Monoclinic Ti4S6TeSe from first principles

Ti4S6TeSe was built from Hf2S3Se (Pm; itself made from HfS2 by substitution) by replacing Hf by Ti, then replacing 50% of the Se by Te in an ordered pattern.

r2SCAN+D3(BJ): meta-GGA DFT (VASP), gave the structure
HSE06+D3(BJ): hybrid DFT (VASP), at the r2SCAN+D3(BJ) geometry
rev-vdW-DF2: plane-wave DFT (VASP), relaxed for itself

Computing times, on virtual CPUs of a shared Intel Xeon server
Method | k-points | One run
r2SCAN+D3(BJ) (VASP) | 6×6×6 | not given
r2SCAN+D3(BJ) (GPAW) | 6×6×6 | 9.3 min on 8 CPUs
rev-vdW-DF2 (VASP) | 6×6×6 | not given
mBEEF (VASP) | 6×6×6 | not given
HSE06+D3(BJ) (VASP) | 6×6×6 | not given
PBEsol+DMFT (w2dynamics) | 6×6×6 | not given
One run is the wall time to compute the 12-atom cell from scratch, at fixed geometry with those k-points, plus any analysis of its bands, orbitals and charges, which differs between methods. HSE06+D3(BJ) (VASP) takes its exact exchange from every second k-point along each axis. DMFT's k-points and times are for primitive cells, which can have fewer atoms, and one run covers its bands and all the iterations of its loop.

The formation energy's elemental references include the S8 molecule. HSE06+D3(BJ) tends to make a metal's bands too wide and its moments too large, so a GGA is often nearer to measurement. The density of states is a broadened average over interpolated bands, and can be 20% or more from the value at the Fermi level itself.

The crystal is monoclinic (Cm). Its primitive cell in POSCAR format:
Ti4S6TeSe
1.0
-5.987 3.4484 -0.0135
5.987 3.4484 0.0135
-0.0144 3.4484 -5.9908
S Te Se Ti
6 1 1 4
Direct
0.9498 0.7164 0.3303
0.4533 0.2199 0.3303
0.0525 0.278 0.6674
0.5546 0.7801 0.6674
0.9535 0.7131 0.8334
0.4558 0.2114 0.8327
0.5169 0.8135 0.1696
0.0386 0.2928 0.1686
0.0147 0.9996 0.9932
0.5072 0.4921 0.9932
0.5023 0.4891 0.5086
0.0007 0.994 0.5053

Its r2SCAN+D3(BJ) energy of mixing from Ti2S3Se and Ti2S3Te in the Pm structure is +3 meV/atom.

Property | Method and value
Formation energy (eV/atom) | r2SCAN+D3(BJ) gives −1.449, rev-vdW-DF2 gives −1.341
Volume per atom (Å³) | r2SCAN+D3(BJ) gives 20.61, rev-vdW-DF2 gives 20.30
Density of states within 0.4 eV of E_F (states/eV per atom) | r2SCAN+D3(BJ) gives 0.26, HSE06+D3(BJ) gives 0.14, rev-vdW-DF2 gives 0.34

It has no band gap in r2SCAN+D3(BJ), and the states at the Fermi level are mainly Ti d. It has none in HSE06+D3(BJ) either. The tight-binding model GFN1-xTB has no result, as it relaxes the crystal to another structure. Dynamical mean-field theory (PBEsol+DMFT in w2dynamics; U = 3.7 eV and J = 0.57 eV on Ti d; a static U of 3 eV on S p and 3 eV on Se p and 2 eV on Te p) describes the paramagnet at 600 K. Such results depend on U and J, and some true Mott insulators stay metals. The paramagnet is a Fermi liquid. It has a mass enhancement of 1.1 and no large unscreened d moment.